Crystal record: InGa6ScN8 (P-42m)

InGa6ScN8 was built from InGa6AlN8 (P-42m; itself made from Ga3AlN4 by substitution) by replacing Al by Sc.

How was it computed?
The geometry is from PBE (VASP, 520 eV cutoff) under symmetry constraints. Values from the machine-learned potential PET-MAD-S 1.6 follow a separate relaxation.

Computing times, on virtual CPUs of a shared server
Method | k-points | One run
PBE (VASP) | 5×5×3 | 5.7 min on 1 CPU
PET-MAD-S 1.6 | n/a | under 1 s on 1 CPU
One run is the wall time to compute the 16-atom cell from scratch, at fixed geometry with those k-points, plus any analysis of its bands, orbitals and charges, which differs between methods.

Where are the atoms?
data_InGa6ScN8
_symmetry_space_group_name_H-M 'P-42m'
_symmetry_Int_Tables_number 111
_cell_length_a 4.66
_cell_length_b 4.66
_cell_length_c 9.309
_cell_angle_alpha 90
_cell_angle_beta 90
_cell_angle_gamma 90
loop_
_atom_site_label
_atom_site_fract_x
_atom_site_fract_y
_atom_site_fract_z
N1 0.2646 0.7354 0.133
N2 0.2579 0.2579 0.3718
Sc1 0 0 0.5
Ga1 0.5 0.5 0
Ga2 0 0.5 0.252
Ga3 0.5 0.5 0.5
In1 0 0 0

Sc has 4 N at 2.08 Å; In has 4 N at 2.14 Å; Ga has 4 N at 1.98 to 1.99 Å.

What is known of its stability?
At 0 K, PET-MAD-S 1.6 finds no imaginary vibration in a supercell of 64 atoms.

What does the calculation predict?
Property | Method and value
Band gap (eV) | PBE gives 1.47
Formation energy (eV/atom) | PBE gives −0.485, PET-MAD-S 1.6 gives −0.705
Volume per atom (Å³) | PBE gives 12.63, PET-MAD-S 1.6 gives 12.24
Bulk modulus (GPa) | PET-MAD-S 1.6 gives 174
Harmonic-mean electron mass (m_e) | PBE gives 0.175
Harmonic-mean hole mass (m_e) | PBE gives 1.65

In PBE the gap is nearly direct; the valence edge is mainly N p; the conduction edge is mainly N s and Ga s. The tight-binding model GFN1-xTB disagrees on the bulk modulus, giving 101 GPa.